Relaxed structures: La2Pd2Sn

Films of La2Pd2Sn were cut with (100) or (101) faces. Each has the bulk's composition, and bare surfaces. Indices refer to the conventional cell of the ordered crystal (P4/mbm). The in-plane lattice was held at the bulk's, and all atoms relaxed.

The (101) surface of La2Pd2Sn (P4/mbm), 12.2 Å film, relaxed in r2SCAN:
35
Lattice="7.9459 0 0 0 8.8636 0 0 0 24.7249" pbc="T T F"
La 6.457 2.039 6.653
Pd 2.728 7.433 6.922
Sn 7.934 8.004 7.327
Pd 5.135 8.711 7.501
La 1.502 4.943 7.728
Pd 1.008 1.699 8.217
La 5.377 5.819 8.205
Sn 3.847 2.718 8.521
Pd 7.049 3.588 9.115
La 2.619 8.458 9.506
La 6.459 0.606 10.059
Pd 2.991 5.327 10.15
Sn 7.939 6.268 10.576
Pd 5.005 7.058 11.05
La 1.438 3.071 11.165
La 5.4 4.036 11.687
Pd 0.956 8.819 11.912
Sn 3.973 0.881 12.362
Pd 6.99 1.807 12.813
La 2.546 6.59 13.038
La 6.508 7.555 13.56
Pd 2.941 3.568 13.675
Sn 0.007 4.358 14.149
Pd 4.954 5.299 14.575
La 1.487 1.156 14.666
La 5.327 2.168 15.219
Pd 0.897 7.038 15.609
Sn 4.099 7.908 16.204
Pd 6.938 0.064 16.508
La 2.569 4.807 16.52
La 6.444 5.683 16.997
Pd 2.811 1.915 17.224
Sn 0.011 2.622 17.398
Pd 5.218 3.193 17.803
La 1.489 8.587 18.072

The (101) surface of La2Pd2Sn (P4/mbm), 12.2 Å film, relaxed in PBEsol:
35
Lattice="7.8059 0 0 0 8.7289 0 0 0 24.7249" pbc="T T F"
La 6.388 2.077 6.695
Pd 2.67 7.35 6.957
Sn 7.784 7.895 7.387
Pd 5.01 8.684 7.563
La 1.468 4.863 7.759
Pd 1.017 1.71 8.248
La 5.259 5.774 8.236
Sn 3.808 2.667 8.592
Pd 6.902 3.562 9.165
La 2.578 8.323 9.54
La 6.365 0.623 10.081
Pd 2.921 5.258 10.163
Sn 7.796 6.182 10.57
Pd 4.921 6.975 11.063
La 1.397 3.022 11.18
La 5.301 3.998 11.701
Pd 0.962 8.686 11.912
Sn 3.903 0.868 12.362
Pd 6.844 1.779 12.813
La 2.505 6.467 13.024
La 6.408 7.443 13.545
Pd 2.884 3.49 13.662
Sn 0.01 4.283 14.155
La 1.441 1.113 14.644
Pd 4.885 5.207 14.562
La 5.228 2.142 15.185
Pd 0.904 6.903 15.56
Sn 3.998 7.797 16.133
Pd 6.789 0.026 16.477
La 2.547 4.69 16.489
La 6.338 5.601 16.966
Pd 2.796 1.78 17.162
Sn 0.022 2.57 17.338
Pd 5.136 3.115 17.768
La 1.418 8.387 18.03
